Relaxed structures: Mo8P5

One point defect at a time was put into Mo8P5: P vacancy (site 3 of 5); Mo vacancy (site 3 of 8); Mo vacancy (site 5 of 8). The perfect cell has 26 atoms. Its lattice was held, and the atoms relaxed.

A neutral P vacancy (site 3 of 5) in Mo8P5 (Pm), 26-atom cell, relaxed in r2SCAN:
25
Lattice="0 -6.4038 0 6.5367 0 0.0044 -3.1454 3.2019 8.8736" pbc="T T T"
P 4.621 -4.803 0.392
P 4.63 -1.601 0.439
Mo 2.058 -4.803 1.818
Mo 2.004 -1.601 1.791
Mo 4.381 -3.207 2.216
Mo 4.381 0.005 2.216
P 0.266 -3.227 2.35
P 0.266 0.025 2.35
P 3.887 -1.601 4.033
Mo -0.165 -1.601 4.133
Mo -0.147 -4.803 4.165
Mo 2.145 -3.229 4.159
Mo 2.145 0.027 4.159
Mo 4.351 -3.175 5.909
Mo 4.351 -0.027 5.909
P 0.29 -3.201 5.98
P 0.29 -0.001 5.98
Mo 2.045 1.601 6.526
Mo 1.964 -1.601 6.662
P -1.868 1.601 7.627
P -1.866 -1.601 7.655
Mo -0.144 -3.213 8.363
Mo -0.144 0.011 8.363
Mo 3.399 0.012 8.854
Mo 3.399 3.19 8.854

A neutral P vacancy (site 3 of 5) in Mo8P5 (Pm), 26-atom cell, relaxed in PBEsol:
25
Lattice="0 -6.3445 0 6.5118 0 0.012 -3.1231 3.1722 8.8276" pbc="T T T"
P 4.626 -4.758 0.39
P 4.635 -1.586 0.437
Mo 2.048 -4.758 1.804
Mo 2 -1.586 1.781
Mo 4.373 -3.185 2.216
Mo 4.373 0.013 2.216
P 0.269 -3.198 2.335
P 0.269 0.025 2.335
P 3.859 -1.586 4.004
Mo -0.165 -4.758 4.148
Mo -0.173 -1.586 4.112
Mo 2.129 -3.206 4.155
Mo 2.129 0.034 4.155
Mo 4.336 -3.152 5.858
Mo 4.336 -0.02 5.858
P 0.289 -3.169 5.959
P 0.289 -0.003 5.959
Mo 2.022 1.586 6.554
Mo 1.967 -1.586 6.657
P -1.831 -1.586 7.591
P -1.834 1.586 7.569
Mo -0.133 -3.183 8.336
Mo -0.133 0.011 8.336
Mo -3.101 -3.183 8.794
Mo -3.101 0.011 8.794

A neutral Mo vacancy (site 3 of 8) in Mo8P5 (Pm), 26-atom cell, relaxed in r2SCAN:
25
Lattice="0 -6.4038 0 6.5367 0 0.0044 -3.1454 3.2019 8.8736" pbc="T T T"
P 4.506 -4.888 0.661
P 4.506 -1.516 0.661
Mo 1.915 -4.78 1.603
Mo 1.915 -1.623 1.603
P 0.221 -3.202 2.239
Mo 4.307 -3.202 2.234
P 0.208 0 2.301
Mo -0.215 -4.739 4.121
Mo 2.195 -3.202 4.094
Mo -0.215 -1.664 4.121
Mo 2.15 0 4.092
P 3.922 -4.823 4.158
P 3.922 -1.581 4.158
P 0.332 -3.202 5.906
P 0.348 0 5.853
Mo -2.063 0 6.032
Mo -2.068 -3.202 6.075
Mo 2.059 -1.606 6.504
Mo 2.059 1.606 6.504
P -1.783 -1.56 7.909
P -1.783 1.56 7.909
Mo 0.201 0 8.244
Mo 0.102 -3.202 8.251
Mo 3.117 -3.202 8.804
Mo 3.097 0 8.755

A neutral Mo vacancy (site 3 of 8) in Mo8P5 (Pm), 26-atom cell, relaxed in PBEsol:
25
Lattice="0 -6.3445 0 6.5118 0 0.012 -3.1231 3.1722 8.8276" pbc="T T T"
P 4.502 -4.858 0.691
P 4.502 -1.486 0.691
Mo 1.916 -4.768 1.589
Mo 1.916 -1.577 1.589
P 0.233 -3.172 2.228
Mo 4.309 -3.172 2.247
P 0.173 0 2.275
P 3.902 -4.785 4.135
Mo -0.222 -4.711 4.096
Mo 2.175 -3.172 4.071
Mo -0.222 -1.634 4.096
P 3.902 -1.56 4.135
Mo 2.13 0 4.056
P 0.35 0 5.84
P 0.339 -3.172 5.871
Mo -2.054 -3.172 6.032
Mo -2.053 0 5.996
Mo 2.059 -1.59 6.488
Mo 2.059 1.59 6.488
P -1.747 -1.547 7.864
P -1.747 1.547 7.864
Mo 0.123 -3.172 8.208
Mo 0.209 0 8.226
Mo 3.098 0 8.716
Mo 3.123 -3.172 8.752

A neutral Mo vacancy (site 5 of 8) in Mo8P5 (Pm), 26-atom cell, relaxed in r2SCAN:
25
Lattice="0 -6.4038 0 6.5367 0 0.0044 -3.1454 3.2019 8.8736" pbc="T T T"
P 4.552 -4.736 0.311
P 4.552 -1.667 0.311
Mo 1.972 -4.801 1.646
Mo 1.972 -1.602 1.646
Mo 4.352 -3.202 2.143
Mo 4.372 0 2.155
P 0.265 -3.202 2.316
P 0.258 0 2.317
Mo -0.247 -4.825 4.148
P 3.893 -4.802 4.104
Mo 2.171 -3.202 4.102
Mo -0.247 -1.579 4.148
P 3.893 -1.601 4.104
Mo 2.168 0 4.125
P 0.331 -3.202 5.963
Mo 4.388 -3.202 6.038
Mo -2.135 0 6.042
P 0.286 0 6.04
Mo 2.036 -1.583 6.662
Mo 2.036 1.583 6.662
P -1.732 -1.551 7.835
P -1.732 1.551 7.835
Mo -0.087 -3.202 8.316
Mo 3.341 -3.202 8.816
Mo 3.332 0 8.832

A neutral Mo vacancy (site 5 of 8) in Mo8P5 (Pm), 26-atom cell, relaxed in PBEsol:
25
Lattice="0 -6.3445 0 6.5118 0 0.012 -3.1231 3.1722 8.8276" pbc="T T T"
P 4.546 -4.688 0.316
P 4.546 -1.656 0.316
Mo 1.978 -4.758 1.629
Mo 1.978 -1.586 1.629
Mo 4.352 -3.172 2.159
Mo 4.365 0 2.155
P 0.271 -3.172 2.308
P 0.263 0 2.297
Mo -0.253 -4.787 4.13
P 3.869 -4.758 4.085
Mo 2.147 -3.172 4.095
Mo -0.253 -1.558 4.13
P 3.869 -1.587 4.085
Mo 2.141 0 4.109
P 0.324 -3.172 5.931
Mo 4.375 -3.172 6.014
P 0.272 0 6.032
Mo 4.375 0 6.013
Mo 2.027 -1.565 6.64
Mo 2.027 1.565 6.64
P -1.685 -1.522 7.788
P -1.685 1.522 7.788
Mo -0.073 -3.172 8.278
Mo 3.36 -3.172 8.767
Mo 3.335 0 8.791
